Tetragonal Ge3CdS2Te2 from first principles

Ge3CdS2Te2 was derived from Pb3SnS2Te2 (P4/mmm; itself made from Pb3SnTe4 by substitution) by replacing Sn by Hg, then replacing Hg by Cd, then replacing Pb by Ge.

Method
Structure relaxed by PBE in the program VASP. Relaxed separately: the machine-learned potential PET-MAD-S 1.6.

Computing times, on virtual CPUs of a shared server
Method | k-points | One run
PBE (VASP) | 10×10×3 | 2.4 min on 2 CPUs
PET-MAD-S 1.6 | n/a | under 1 s on 1 CPU
One run is the wall time to compute the 8-atom cell from scratch, at fixed geometry with those k-points, plus any analysis of its bands, orbitals and charges, which differs between methods.

A machine-learned potential finds that this structure, once disturbed, distorts and gains at least 104 meV per atom. The density of states is a broadened average over interpolated bands, and can be 20% or more from the value at the Fermi level itself. The orbitals' densities at the program's own Fermi level add up to more than the PBE density of states. Two such values in three are over 10% too low, and some by half. The formation energy's elemental references include the S8 molecule.

Structure
The crystal is tetragonal (P4/mmm). Its primitive cell in extended XYZ format, in Å:
8
Lattice="4.0736 0 0 0 4.0736 0 0 0 11.754" pbc="T T T"
S 0 0 3.078
S 0 0 8.676
Cd 0 0 0
Te 2.037 2.037 0
Te 2.037 2.037 5.877
Ge 2.037 2.037 8.767
Ge 0 0 5.877
Ge 2.037 2.037 2.987

Stability
At 0 K, PET-MAD-S 1.6 finds it unstable, with imaginary vibration at the zone centre (down to 180i cm⁻¹).

Properties
Method | Formation energy (eV/atom) | Volume per atom (Å³) | Density of states at E_F (states/eV per atom)
PBE | −0.096 | 24.38 | 0.17
PET-MAD-S 1.6 | −0.118 | 23.95 | n/a

It has no band gap in PBE, and the states at the Fermi level are mainly Te p and Ge s.